Computed properties of Hg4GeSTe4 (I4mm)

This crystal was derived from Pb4SnSTe4 (I4mm; itself made from PbTe by substitution) by replacing Sn by Ge, then replacing Pb by Hg.

PBEsol: plane-wave DFT, gave the structure
HSE06: hybrid DFT, at the PBEsol geometry
SevenNet-0: machine-learned potential, relaxed for itself
r2SCAN: meta-GGA DFT, relaxed for itself

Computing times, on virtual CPUs of a shared Intel Xeon server
Method | k-points | One run
PBEsol | 7×7×7 | 94 s on 4 CPUs
r2SCAN | 7×7×7 | 2.9 min on 1 CPU
HSE06 | 7×7×7 | 2.8 min on 16 CPUs
HSE12 | 4×4×4 | 2.2 min on 4 CPUs
SevenNet-0 | n/a | under 1 s on 1 CPU
One run is the wall time to compute the 10-atom cell from scratch, at fixed geometry with those k-points, plus any analysis of its bands, orbitals and charges, which differs between methods.

A machine-learned potential finds that this structure, once disturbed, distorts and gains at least 63 meV per atom. The formation energy's elemental references include the S8 molecule. HSE06 tends to make a metal's bands too wide and its moments too large, so a GGA is often nearer to measurement. The density of states is a broadened average over interpolated bands, and can be 20% or more from the value at the Fermi level itself.

The crystal is tetragonal (I4mm). Its primitive cell in fractional coordinates:
a, b, c = 4.081, 4.081, 16.333 Å; α, β, γ = 97.18°, 82.82°, 90°
S 0.6114 0.3886 0.7772
Ge 0.6827 0.3173 0.6346
Te 0.0159 0.9841 0.9681
Te 0.4077 0.5923 0.1846
Te 0.7991 0.2009 0.4019
Te 0.1965 0.8035 0.607
Hg 0.8905 0.1095 0.2189
Hg 0.2946 0.7054 0.4109
Hg 0.103 0.897 0.794
Hg 0.4986 0.5014 0.0027

Formation energy (eV/atom): PBEsol gives −0.076, SevenNet-0 gives −0.101, r2SCAN gives −0.077
Volume per atom (Å³): PBEsol gives 26.77, SevenNet-0 gives 29.55, r2SCAN gives 28.09
Density of states at E_F (states/eV per atom): PBEsol gives 0.37, HSE06 gives 0.30, r2SCAN gives 0.35

It has no band gap in PBEsol. It has none in HSE06 either.

At 0 K, SevenNet-0 finds it unstable, with imaginary vibration at the zone centre (down to 44i cm⁻¹).